Relaxed structures: WTaCN

Biaxial strain was applied to WTaCN in the (001) plane. Positive strain is tensile. Indices refer to the conventional cell of the ordered crystal (Pm). The atoms and the rest of the lattice relaxed, so that the only stress is the imposed one.

WTaCN (Pm), relaxed in r2SCAN:
{"group": "Pm", "cell": {"a": 5.063, "b": 2.925, "c": 11.544, "beta": 90.1}, "sites": [["C", "1a", 0.331, 0, 0.1316], ["C", "1a", 0.6647, 0, 0.8747], ["C", "1a", 0.6661, 0, 0.629], ["C", "1b", 0.1691, 0.5, 0.6254], ["N", "1a", 0.3309, 0, 0.366], ["N", "1b", 0.1659, 0.5, 0.8778], ["N", "1b", 0.8325, 0.5, 0.1324], ["N", "1b", 0.8366, 0.5, 0.3649], ["Ta", "1a", 0.0008, 0, 0.7503], ["Ta", "1a", 0.9989, 0, 0.5014], ["Ta", "1b", 0.5004, 0.5, 0.5016], ["Ta", "1b", 0.5015, 0.5, 0.9994], ["W", "1a", 0.0001, 0, 0.9994], ["W", "1a", 0.0016, 0, 0.2479], ["W", "1b", 0.4974, 0.5, 0.2481], ["W", "1b", 0.5025, 0.5, 0.7501]]}

WTaCN (Pm), relaxed in PBEsol:
{"group": "Pm", "cell": {"a": 5.04, "b": 2.91, "c": 11.498, "beta": 90.08}, "sites": [["C", "1a", 0.3307, 0, 0.1314], ["C", "1a", 0.6653, 0, 0.8745], ["C", "1a", 0.6658, 0, 0.629], ["C", "1b", 0.1693, 0.5, 0.6256], ["N", "1a", 0.331, 0, 0.3661], ["N", "1b", 0.1657, 0.5, 0.8778], ["N", "1b", 0.8331, 0.5, 0.1317], ["N", "1b", 0.8364, 0.5, 0.3653], ["Ta", "1a", 0.0011, 0, 0.7505], ["Ta", "1a", 0.9995, 0, 0.501], ["Ta", "1b", 0.5, 0.5, 0.5012], ["Ta", "1b", 0.501, 0.5, 0.9998], ["W", "1a", 0.0003, 0, 0.9995], ["W", "1a", 0.0011, 0, 0.2481], ["W", "1b", 0.4979, 0.5, 0.2484], ["W", "1b", 0.502, 0.5, 0.7503]]}

WTaCN (Pm), +1.5% biaxial strain in the (001) plane, relaxed in r2SCAN:
{"group": "Pm", "cell": {"a": 5.139, "b": 2.969, "c": 11.467, "beta": 90.1}, "sites": [["C", "1a", 0.3311, 0, 0.1315], ["C", "1a", 0.6641, 0, 0.8748], ["C", "1a", 0.6662, 0, 0.6286], ["C", "1b", 0.169, 0.5, 0.6252], ["N", "1a", 0.3309, 0, 0.3666], ["N", "1b", 0.166, 0.5, 0.8779], ["N", "1b", 0.8323, 0.5, 0.1321], ["N", "1b", 0.837, 0.5, 0.3651], ["Ta", "1a", 0.0005, 0, 0.7504], ["Ta", "1a", 0.9988, 0, 0.5013], ["Ta", "1b", 0.5008, 0.5, 0.5016], ["Ta", "1b", 0.5017, 0.5, 0.9992], ["W", "1a", 0.0022, 0, 0.2478], ["W", "1a", 0.9998, 0, 0.9997], ["W", "1b", 0.497, 0.5, 0.2481], ["W", "1b", 0.5027, 0.5, 0.7501]]}

WTaCN (Pm), +1.5% biaxial strain in the (001) plane, relaxed in PBEsol:
{"group": "Pm", "cell": {"a": 5.115, "b": 2.954, "c": 11.422, "beta": 90.08}, "sites": [["C", "1a", 0.3307, 0, 0.1313], ["C", "1a", 0.6649, 0, 0.8745], ["C", "1a", 0.6659, 0, 0.6287], ["C", "1b", 0.1692, 0.5, 0.6255], ["N", "1a", 0.3309, 0, 0.3665], ["N", "1b", 0.1658, 0.5, 0.8779], ["N", "1b", 0.833, 0.5, 0.1314], ["N", "1b", 0.8367, 0.5, 0.3654], ["Ta", "1a", 0.0009, 0, 0.7506], ["Ta", "1a", 0.9995, 0, 0.5009], ["Ta", "1b", 0.5001, 0.5, 0.5012], ["Ta", "1b", 0.5011, 0.5, 0.9996], ["W", "1a", 0.0002, 0, 0.9998], ["W", "1a", 0.0015, 0, 0.248], ["W", "1b", 0.4976, 0.5, 0.2483], ["W", "1b", 0.5022, 0.5, 0.7503]]}

WTaCN (Pm), +3% biaxial strain in the (001) plane, relaxed in r2SCAN:
{"group": "Pm", "cell": {"a": 5.215, "b": 3.013, "c": 11.387, "beta": 90.1}, "sites": [["C", "1a", 0.3313, 0, 0.1313], ["C", "1a", 0.6635, 0, 0.875], ["C", "1a", 0.6663, 0, 0.6281], ["C", "1b", 0.1688, 0.5, 0.6249], ["N", "1a", 0.3309, 0, 0.3674], ["N", "1b", 0.1661, 0.5, 0.8782], ["N", "1b", 0.8322, 0.5, 0.1315], ["N", "1b", 0.8376, 0.5, 0.3656], ["Ta", "1a", 0.0002, 0, 0.7505], ["Ta", "1a", 0.9987, 0, 0.501], ["Ta", "1b", 0.5011, 0.5, 0.5015], ["Ta", "1b", 0.5018, 0.5, 0.999], ["W", "1a", 0.0032, 0, 0.2476], ["W", "1a", 0.9993, 0, 0.0002], ["W", "1b", 0.4965, 0.5, 0.248], ["W", "1b", 0.5027, 0.5, 0.75]]}

WTaCN (Pm), +3% biaxial strain in the (001) plane, relaxed in PBEsol:
{"group": "Pm", "cell": {"a": 5.191, "b": 2.998, "c": 11.344, "beta": 90.08}, "sites": [["C", "1a", 0.3308, 0, 0.1311], ["C", "1a", 0.6643, 0, 0.8746], ["C", "1a", 0.6659, 0, 0.6284], ["C", "1b", 0.1691, 0.5, 0.6254], ["N", "1a", 0.3309, 0, 0.3671], ["N", "1b", 0.1658, 0.5, 0.8779], ["N", "1b", 0.833, 0.5, 0.131], ["N", "1b", 0.8371, 0.5, 0.3658], ["Ta", "1a", 0.0007, 0, 0.7507], ["Ta", "1a", 0.9997, 0, 0.5007], ["Ta", "1b", 0.5001, 0.5, 0.5011], ["Ta", "1b", 0.5009, 0.5, 0.9995], ["W", "1a", 0.0022, 0, 0.2479], ["W", "1a", 0.9999, 0, 0.0002], ["W", "1b", 0.4972, 0.5, 0.2483], ["W", "1b", 0.5023, 0.5, 0.7503]]}

WTaCN (Pm), +4.5% biaxial strain in the (001) plane, relaxed in r2SCAN:
{"group": "Pm", "cell": {"a": 5.291, "b": 3.057, "c": 11.302, "beta": 90.11}, "sites": [["C", "1a", 0.3316, 0, 0.1311], ["C", "1a", 0.663, 0, 0.8754], ["C", "1a", 0.6665, 0, 0.6274], ["C", "1b", 0.1686, 0.5, 0.6247], ["N", "1a", 0.3309, 0, 0.3683], ["N", "1b", 0.1661, 0.5, 0.8784], ["N", "1b", 0.832, 0.5, 0.1309], ["N", "1b", 0.8382, 0.5, 0.3664], ["Ta", "1a", 0.9994, 0, 0.5006], ["Ta", "1a", 0.9998, 0, 0.7506], ["Ta", "1b", 0.5005, 0.5, 0.9989], ["Ta", "1b", 0.5006, 0.5, 0.5013], ["W", "1a", 0.0042, 0, 0.2474], ["W", "1a", 0.9997, 0, 0.0007], ["W", "1b", 0.496, 0.5, 0.2479], ["W", "1b", 0.5029, 0.5, 0.75]]}

WTaCN (Pm), +4.5% biaxial strain in the (001) plane, relaxed in PBEsol:
{"group": "Pm", "cell": {"a": 5.266, "b": 3.041, "c": 11.264, "beta": 90.09}, "sites": [["C", "1a", 0.3309, 0, 0.131], ["C", "1a", 0.6638, 0, 0.8748], ["C", "1a", 0.6661, 0, 0.6279], ["C", "1b", 0.169, 0.5, 0.6253], ["N", "1a", 0.3309, 0, 0.3678], ["N", "1b", 0.1659, 0.5, 0.8781], ["N", "1b", 0.833, 0.5, 0.1306], ["N", "1b", 0.8377, 0.5, 0.3663], ["Ta", "1a", 0.0002, 0, 0.5004], ["Ta", "1a", 0.0004, 0, 0.7508], ["Ta", "1b", 0.4998, 0.5, 0.501], ["Ta", "1b", 0.5004, 0.5, 0.9994], ["W", "1a", 0.0031, 0, 0.2477], ["W", "1a", 0.9999, 0, 0.0006], ["W", "1b", 0.4968, 0.5, 0.2482], ["W", "1b", 0.5024, 0.5, 0.7502]]}

WTaCN (Pm), +4.5% biaxial strain in the (001) plane, other dimensions held, relaxed in r2SCAN:
{"group": "Pm", "cell": {"a": 5.291, "b": 3.057, "c": 11.544, "beta": 90.1}, "sites": [["C", "1a", 0.3312, 0, 0.1318], ["C", "1a", 0.6632, 0, 0.8753], ["C", "1a", 0.6666, 0, 0.6282], ["C", "1b", 0.1689, 0.5, 0.625], ["N", "1a", 0.3307, 0, 0.3665], ["N", "1b", 0.1659, 0.5, 0.8785], ["N", "1b", 0.8318, 0.5, 0.1324], ["N", "1b", 0.8383, 0.5, 0.3647], ["Ta", "1a", 0.9993, 0, 0.5014], ["Ta", "1a", 0.9996, 0, 0.7504], ["Ta", "1b", 0.5, 0.5, 0.9986], ["Ta", "1b", 0.5006, 0.5, 0.5021], ["W", "1a", 0.0006, 0, 0], ["W", "1a", 0.0036, 0, 0.2473], ["W", "1b", 0.4962, 0.5, 0.2477], ["W", "1b", 0.5037, 0.5, 0.75]]}

WTaCN (Pm), +4.5% biaxial strain in the (001) plane, other dimensions held, relaxed in PBEsol:
{"group": "Pm", "cell": {"a": 5.266, "b": 3.041, "c": 11.498, "beta": 90.09}, "sites": [["C", "1a", 0.3307, 0, 0.1316], ["C", "1a", 0.664, 0, 0.8749], ["C", "1a", 0.6662, 0, 0.6285], ["C", "1b", 0.1692, 0.5, 0.6255], ["N", "1a", 0.3307, 0, 0.3663], ["N", "1b", 0.1654, 0.5, 0.8783], ["N", "1b", 0.8327, 0.5, 0.1318], ["N", "1b", 0.8378, 0.5, 0.3649], ["Ta", "1a", 0.0002, 0, 0.7506], ["Ta", "1a", 0.0003, 0, 0.5011], ["Ta", "1b", 0.4994, 0.5, 0.9991], ["Ta", "1b", 0.4998, 0.5, 0.5017], ["W", "1a", 0.0008, 0, 0], ["W", "1a", 0.0027, 0, 0.2476], ["W", "1b", 0.4969, 0.5, 0.248], ["W", "1b", 0.5031, 0.5, 0.7502]]}
